Relaxed structures: BaMgAu

The outermost plane of Au on both faces of a (101) film of BaMgAu was replaced by Si, Cu or Ge. The film has 18 atoms in its cell. They relaxed, at the in-plane lattice that an earlier step gave it.

A (101) film of BaMgAu, about 12 Å thick (on the ordered crystal's own axes), relaxed in PBEsol:
18
Lattice="9.7326 0 0 0 4.4691 0 0 0 24.4853" pbc="T T F"
Au 7.519 0 6.863
Mg 8.887 2.235 7.346
Ba 5.349 2.235 7.822
Ba 1.678 0 8.649
Mg 7.84 0 9.476
Au 9.426 2.235 10.111
Au 5.165 0 10.414
Mg 6.686 2.235 11.279
Ba 3.005 2.235 11.798
Ba 9.277 0 12.687
Mg 5.596 0 13.206
Au 7.117 2.235 14.071
Au 2.856 0 14.375
Mg 4.442 2.235 15.01
Ba 0.872 2.235 15.837
Ba 6.934 0 16.664
Mg 3.396 0 17.14
Au 4.763 2.235 17.623

A (101) film of BaMgAu, about 12 Å thick (on the ordered crystal's own axes), relaxed in r2SCAN:
18
Lattice="9.7326 0 0 0 4.4691 0 0 0 24.4853" pbc="T T F"
Au 7.592 0 6.768
Mg 8.925 2.235 7.264
Ba 5.364 2.235 7.677
Ba 1.713 0 8.559
Mg 7.841 0 9.405
Au 9.411 2.235 10.05
Au 5.191 0 10.385
Mg 6.682 2.235 11.253
Ba 3.014 2.235 11.793
Ba 9.268 0 12.692
Mg 5.6 0 13.232
Au 7.091 2.235 14.101
Au 2.872 0 14.436
Mg 4.442 2.235 15.08
Ba 0.837 2.235 15.926
Ba 6.918 0 16.808
Mg 3.357 0 17.221
Au 4.69 2.235 17.717

A (101) film of BaMgAu, about 12 Å thick (on the ordered crystal's own axes), with Si for the outermost Au, relaxed in PBEsol:
18
Lattice="9.7326 0 0 0 4.4691 0 0 0 23.7611" pbc="T T F"
Si 7.555 0 6.563
Mg 8.763 2.235 7.023
Ba 5.371 2.235 7.346
Ba 1.517 0 8.141
Mg 7.843 0 9.166
Au 9.393 2.235 9.837
Au 5.176 0 10.043
Mg 6.711 2.235 10.938
Ba 3.002 2.235 11.262
Ba 9.28 0 12.499
Mg 5.571 0 12.823
Au 7.107 2.235 13.718
Au 2.89 0 13.924
Mg 4.439 2.235 14.595
Ba 1.033 2.235 15.62
Ba 6.911 0 16.415
Mg 3.519 0 16.738
Si 4.727 2.235 17.198

A (101) film of BaMgAu, about 12 Å thick (on the ordered crystal's own axes), with Si for the outermost Au, relaxed in r2SCAN:
18
Lattice="9.7326 0 0 0 4.4691 0 0 0 23.7611" pbc="T T F"
Si 7.696 0 6.461
Mg 8.862 2.235 6.895
Ba 5.452 2.235 7.168
Ba 1.597 0 8.055
Mg 7.876 0 9.083
Au 9.403 2.235 9.782
Au 5.224 0 10.023
Mg 6.727 2.235 10.909
Ba 3.02 2.235 11.253
Ba 9.263 0 12.508
Mg 5.556 0 12.852
Au 7.058 2.235 13.738
Au 2.88 0 13.979
Mg 4.406 2.235 14.679
Ba 0.953 2.235 15.707
Ba 6.831 0 16.593
Mg 3.42 0 16.866
Si 4.586 2.235 17.3

A (101) film of BaMgAu, about 12 Å thick (on the ordered crystal's own axes), with Cu for the outermost Au, relaxed in PBEsol:
18
Lattice="9.7326 0 0 0 4.4691 0 0 0 23.7611" pbc="T T F"
Cu 7.593 0 6.577
Mg 8.844 2.235 7.041
Ba 5.392 2.235 7.491
Ba 1.655 0 8.259
Mg 7.852 0 9.113
Au 9.443 2.235 9.785
Au 5.182 0 10.045
Mg 6.702 2.235 10.924
Ba 2.999 2.235 11.421
Ba 9.283 0 12.34
Mg 5.581 0 12.837
Au 7.1 2.235 13.716
Au 2.839 0 13.976
Mg 4.43 2.235 14.648
Ba 0.895 2.235 15.502
Ba 6.891 0 16.27
Mg 3.438 0 16.72
Cu 4.689 2.235 17.184

A (101) film of BaMgAu, about 12 Å thick (on the ordered crystal's own axes), with Cu for the outermost Au, relaxed in r2SCAN:
18
Lattice="9.7326 0 0 0 4.4691 0 0 0 23.7611" pbc="T T F"
Cu 7.664 0 6.48
Mg 8.872 2.235 6.964
Ba 5.407 2.235 7.343
Ba 1.686 0 8.158
Mg 7.853 0 9.042
Au 9.429 2.235 9.727
Au 5.206 0 10.021
Mg 6.697 2.235 10.898
Ba 3.005 2.235 11.41
Ba 9.278 0 12.351
Mg 5.585 0 12.863
Au 7.077 2.235 13.74
Au 2.854 0 14.034
Mg 4.429 2.235 14.719
Ba 0.863 2.235 15.603
Ba 6.876 0 16.419
Mg 3.41 0 16.797
Cu 4.618 2.235 17.281

A (101) film of BaMgAu, about 12 Å thick (on the ordered crystal's own axes), with Ge for the outermost Au, relaxed in PBEsol:
18
Lattice="9.7326 0 0 0 4.4691 0 0 0 23.7611" pbc="T T F"
Ge 7.516 0 6.529
Mg 8.759 2.235 7.018
Ba 5.34 2.235 7.36
Ba 1.519 0 8.15
Mg 7.838 0 9.163
Au 9.385 2.235 9.827
Au 5.173 0 10.043
Mg 6.71 2.235 10.937
Ba 3.003 2.235 11.27
Ba 9.279 0 12.491
Mg 5.573 0 12.824
Au 7.109 2.235 13.718
Au 2.897 0 13.934
Mg 4.445 2.235 14.598
Ba 1.031 2.235 15.611
Ba 6.943 0 16.401
Mg 3.523 0 16.743
Ge 4.767 2.235 17.232

A (101) film of BaMgAu, about 12 Å thick (on the ordered crystal's own axes), with Ge for the outermost Au, relaxed in r2SCAN:
18
Lattice="9.7326 0 0 0 4.4691 0 0 0 23.7611" pbc="T T F"
Ge 7.663 0 6.444
Mg 8.861 2.235 6.893
Ba 5.427 2.235 7.182
Ba 1.601 0 8.058
Mg 7.877 0 9.091
Au 9.401 2.235 9.775
Au 5.222 0 10.021
Mg 6.726 2.235 10.911
Ba 3.017 2.235 11.255
Ba 9.265 0 12.506
Mg 5.557 0 12.85
Au 7.06 2.235 13.74
Au 2.882 0 13.986
Mg 4.406 2.235 14.67
Ba 0.949 2.235 15.703
Ba 6.856 0 16.579
Mg 3.422 0 16.868
Ge 4.619 2.235 17.317
